Relaxed structures: Cd6Se5Te

One point defect at a time was put into Cd6Se5Te: Se vacancy (site 3 of 5); Se vacancy (site 5 of 5); Cd vacancy (site 6 of 6). The perfect cell has 24 atoms. Its lattice was held, and the atoms relaxed.

Cd6Se5Te (P1), relaxed in r2SCAN (VASP):
24
Lattice="0.0015 4.3944 7.1677 -0.0015 4.3944 -7.1677 -11.4 -2.1972 -0.0025" pbc="T T T"
Te -2.56 4.395 -6.245
Cd -6.352 2.197 -3.61
Cd -10.112 4.394 -3.61
Cd -2.542 4.393 -3.424
Se -8.874 2.197 -2.715
Se -1.218 2.196 -2.685
Se -5.119 4.394 -2.707
Se -1.218 6.591 -2.685
Cd -5.2 0 -0.044
Cd -8.868 2.198 -0.043
Cd -1.127 2.198 -0.035
Cd -5.2 4.394 -0.044
Cd -8.868 6.593 -0.043
Cd -1.127 6.592 -0.035
Se -10.05 0.001 0.886
Se -6.384 2.197 0.884
Se -10.05 4.395 0.886
Te -2.558 4.395 0.923
Se -6.384 6.591 0.884
Cd -6.351 2.197 3.558
Cd -10.111 4.394 3.558
Cd -2.54 4.393 3.743
Se -8.873 2.197 4.453
Se -5.117 4.394 4.461

Cd6Se5Te (P1), relaxed in PBEsol (VASP):
24
Lattice="0.0015 4.3581 7.1112 -0.0015 4.3581 -7.1112 -11.3017 -2.179 -0.0024" pbc="T T T"
Te -2.539 4.358 -6.196
Cd -6.298 2.179 -3.58
Cd -10.026 4.358 -3.581
Cd -2.52 4.358 -3.401
Se -8.798 2.179 -2.693
Se -1.209 2.179 -2.663
Se -5.074 4.358 -2.686
Se -1.209 6.537 -2.663
Cd -5.154 0 -0.045
Cd -8.79 2.179 -0.042
Cd -1.118 2.179 -0.034
Cd -5.154 4.358 -0.045
Cd -8.79 6.537 -0.042
Cd -1.118 6.537 -0.034
Se -9.964 0 0.88
Se -6.326 2.179 0.879
Se -9.964 4.358 0.88
Te -2.537 4.358 0.915
Se -6.326 6.537 0.879
Cd -6.296 2.179 3.531
Cd -10.024 4.358 3.53
Cd -2.518 4.358 3.711
Se -8.797 2.179 4.418
Se -5.072 4.358 4.425

A neutral Se vacancy (site 3 of 5) in Cd6Se5Te (P1), 24-atom cell, relaxed in r2SCAN (VASP):
23
Lattice="0.0015 4.3944 7.1677 -0.0015 4.3944 -7.1677 -11.4 -2.1972 -0.0025" pbc="T T T"
Te -2.828 4.364 -6.312
Cd -10.075 4.427 -3.677
Cd -2.519 4.388 -3.488
Se -8.918 2.223 -2.656
Se -1.198 2.195 -2.703
Se -5.119 4.526 -2.724
Se -1.183 6.592 -2.714
Cd -6.289 2.176 -2.549
Cd -5.493 -0.903 -0.097
Cd -1.211 2.16 -0.027
Cd -5.444 4.817 -0.019
Cd -8.263 6.643 -0.039
Cd -1.09 6.708 -0.019
Cd -8.975 2.25 0.07
Se -6.339 2.28 0.576
Se -10.013 -0.097 0.814
Te -2.644 4.474 0.838
Se -9.949 4.602 0.852
Cd -6.409 2.217 3.238
Cd -10.07 4.404 3.53
Cd -2.499 4.391 3.666
Se -8.805 2.212 4.411
Se -5.088 4.25 4.457

A neutral Se vacancy (site 3 of 5) in Cd6Se5Te (P1), 24-atom cell, relaxed in PBEsol (VASP):
23
Lattice="0.0015 4.3581 7.1112 -0.0015 4.3581 -7.1112 -11.3017 -2.179 -0.0024" pbc="T T T"
Te -2.813 4.329 -6.26
Cd -9.986 4.387 -3.65
Cd -2.493 4.355 -3.46
Se -1.185 2.178 -2.68
Se -5.07 4.497 -2.701
Se -1.171 6.54 -2.686
Se -8.846 2.203 -2.625
Cd -6.235 2.162 -2.537
Cd -5.461 -0.862 -0.09
Cd -1.208 2.145 -0.023
Cd -5.416 4.804 -0.025
Cd -8.186 6.576 -0.041
Cd -1.085 6.648 -0.01
Cd -8.884 2.218 0.079
Se -6.261 2.235 0.557
Se -9.929 -0.111 0.806
Te -2.641 4.439 0.829
Se -9.859 4.556 0.843
Cd -6.35 2.2 3.205
Cd -9.979 4.366 3.5
Cd -2.473 4.357 3.633
Se -8.724 2.191 4.376
Se -5.04 4.211 4.423

A neutral Se vacancy (site 5 of 5) in Cd6Se5Te (P1), 24-atom cell, relaxed in r2SCAN (VASP):
23
Lattice="0.0015 4.3944 7.1677 -0.0015 4.3944 -7.1677 -11.4 -2.1972 -0.0025" pbc="T T T"
Te -2.621 4.39 -6.051
Cd -10.147 4.413 -3.553
Cd -6.069 2.473 -3.457
Cd -2.827 4.184 -3.209
Se -8.763 2.262 -2.739
Se -1.234 2.072 -2.61
Se -1.297 6.45 -2.646
Cd -4.845 3.804 -1.056
Cd -8.915 2.267 -0.079
Cd -1.197 6.604 0.024
Cd -5.266 -0.134 0.105
Cd -1.139 2.174 0.076
Cd -8.705 6.654 0.142
Se -6.349 2.281 0.695
Te -2.702 4.371 0.845
Se -10.035 0.055 0.929
Se -10.082 4.458 0.916
Se -6.247 6.439 1.05
Cd -6.649 2.871 3.219
Cd -10.129 4.459 3.612
Cd -2.535 4.266 3.697
Se -8.851 2.239 4.532
Se -5.078 4.441 4.578

A neutral Se vacancy (site 5 of 5) in Cd6Se5Te (P1), 24-atom cell, relaxed in PBEsol (VASP):
23
Lattice="0.0015 4.3581 7.1112 -0.0015 4.3581 -7.1112 -11.3017 -2.179 -0.0024" pbc="T T T"
Te -2.598 4.364 -5.997
Cd -10.063 4.379 -3.525
Cd -6.012 2.449 -3.431
Cd -2.812 4.138 -3.181
Se -8.681 2.248 -2.721
Se -1.222 2.05 -2.589
Se -1.293 6.386 -2.629
Cd -4.799 3.758 -1.055
Cd -8.843 2.253 -0.08
Cd -1.193 6.56 0.02
Cd -5.219 -0.135 0.113
Cd -1.133 2.167 0.077
Cd -8.618 6.603 0.145
Se -6.293 2.265 0.682
Te -2.693 4.346 0.834
Se -9.948 0.056 0.922
Se -9.999 4.429 0.905
Se -6.171 6.359 1.039
Cd -6.592 2.844 3.197
Cd -10.035 4.424 3.581
Cd -2.516 4.227 3.665
Se -8.781 2.222 4.505
Se -5.033 4.409 4.55

A neutral Cd vacancy (site 6 of 6) in Cd6Se5Te (P1), 24-atom cell, spin-polarized, relaxed in r2SCAN (VASP):
23
Lattice="0.0015 4.3944 7.1677 -0.0015 4.3944 -7.1677 -11.4 -2.1972 -0.0025" pbc="T T T"
Cd -6.294 2.133 -3.609
Cd -10.087 4.389 -3.601
Cd -2.627 4.393 -3.503
Se -8.848 2.194 -2.69
Se -1.24 2.204 -2.743
Se -5.154 4.399 -2.659
Se -1.235 6.573 -2.73
Cd -1.172 2.115 -0.078
Cd -1.148 6.665 -0.061
Cd -8.779 2.183 0.009
Cd -5.29 4.397 0.023
Cd -8.714 6.615 0.004
Te -2.849 -0.011 0.8
Se -10.086 -0.023 0.872
Se -6.288 2.125 0.899
Se -10.051 4.422 0.868
Te -2.552 4.39 0.891
Se -6.235 6.691 0.904
Cd -6.3 2.264 3.554
Cd -10.088 4.398 3.566
Cd -2.615 4.384 3.732
Se -8.854 2.199 4.472
Se -5.095 4.393 4.605

A neutral Cd vacancy (site 6 of 6) in Cd6Se5Te (P1), 24-atom cell, spin-polarized, relaxed in PBEsol (VASP) (doubtful):
23
Lattice="0.0015 4.3581 7.1112 -0.0015 4.3581 -7.1112 -11.3017 -2.179 -0.0024" pbc="T T T"
Cd -6.218 2.098 -3.606
Cd -9.998 4.355 -3.561
Cd -2.589 4.355 -3.503
Se -8.757 2.176 -2.669
Se -1.236 2.176 -2.709
Se -1.228 6.527 -2.698
Se -5.106 4.36 -2.643
Cd -1.169 2.06 -0.058
Cd -8.69 2.177 0.014
Cd -5.27 4.351 0.03
Cd -8.633 6.559 0.01
Cd -1.155 6.665 -0.041
Te -2.905 -0.002 0.784
Se -9.993 -0.016 0.871
Se -6.198 2.049 0.863
Se -9.965 4.389 0.869
Te -2.537 4.358 0.874
Se -6.15 6.671 0.87
Cd -6.223 2.26 3.495
Cd -10.002 4.358 3.552
Cd -2.625 4.345 3.698
Se -8.758 2.181 4.439
Se -5.067 4.353 4.619
